Orthorhombic Ir3CoO6 from first principles

The starting structure is that of MnPt3O6 (Cmmm), with Mn replaced by Co, and Pt replaced by Ir.

Method
VASP relaxed the atoms and the lattice in PBE+U, with PBE PAW potentials (O, Co, Ir), a 520 eV cutoff, Gaussian smearing of 0.05 eV, U = 3.32 eV on Co d and 4×4×7 k-points along the computed cell's own vectors. r2SCAN was run once at that geometry, with no U, from the same starting spins. The spins are collinear and spin–orbit coupling is left out, so no moment has an orbital part. An atom's moment is the part within a sphere round it, so the atoms' moments needn't add up to the cell's. In a test, such moments on V to Ni lay typically 0.2 to 0.4 μB from measured ordered moments. In a test, a search of spin orders like the one below ended with antiparallel spins for three in four known antiferromagnets, and with parallel ones for seven in eight ferromagnets.

Computing times, on virtual CPUs of a shared Intel Xeon server
Method | k-points | Work | Runs | Total CPU time
PBE+U (VASP) | 4×4×7 | 1 cell of 10 atoms, relaxed | 16 | 7 h
r2SCAN (VASP) | 4×4×7 | 1 cell of 10 atoms, fixed geometry | 1 | 9.4 min
A total includes any relaxation, mostly from another method's geometry, and further runs for band edges, spin states, other properties or references, whose cells and meshes can differ.

In a metal, r2SCAN tends to overstate moments. The PBE+U formation energy is against the pure elements, each relaxed by the same method but with no U on Co. It includes the fitted corrections of Wang et al. (2021) that the Materials Project uses: −0.687 eV for each O and −1.638 eV for each Co. In a test on known compounds, such values lay typically 0.05 eV per atom from measured enthalpies, and over 0.18 in one case of ten. It doesn't show whether the crystal is stable against other compounds.

Structure
The crystal is orthorhombic (Cmmm). Its 10-atom cell in JSON:
{"lattice_angstrom": [[3.5944, -5.0632, 0.0], [3.5944, 5.0632, 0.0], [0.0, 0.0, 3.1652]], "species": ["O", "O", "O", "O", "O", "O", "Co", "Ir", "Ir", "Ir"], "fractional": [[0.6753, 0.9485, 0.0], [0.3247, 0.0515, 0.0], [0.9485, 0.6753, 0.0], [0.0515, 0.3247, 0.0], [0.6438, 0.3562, 0.5], [0.3562, 0.6438, 0.5], [0.5, 0.5, 0.0], [0.0, 0.0, 0.0], [0.0, 0.5, 0.5], [0.5, 0.0, 0.5]]}

Spin moments in μB, in the same order of atoms:
PBE+U: 0.00 0.00 0.00 0.00 0.03 0.03 2.70 0.01 −0.10 −0.10
r2SCAN: 0.01 0.01 0.01 0.01 0.03 0.03 2.65 0.04 −0.12 −0.12

Results
Net spin moment of the 10-atom cell: PBE+U gives 2.63 μB, r2SCAN gives 2.56 μB
Formation energy: PBE+U gives −1.076 eV/atom
Volume: PBE+U gives 11.52 Å³ per atom

In PBE+U the state given has parallel spins, and no gap or one of under 0.1 eV. Its spins started with sizes of 0.6 μB on Co and 1 μB on Ir. The crystal was first relaxed from a start with parallel spins, and two other patterns of signs were then tried at that geometry. The first state is the one given. The nearest other had antiparallel spins that cancel, and lay 12 meV per atom of Co above it. An order that wasn't tried may lie lower. The relaxation kept the symmetry of the atoms and their starting spins. Any distortions of under 0.02 Å were then averaged out.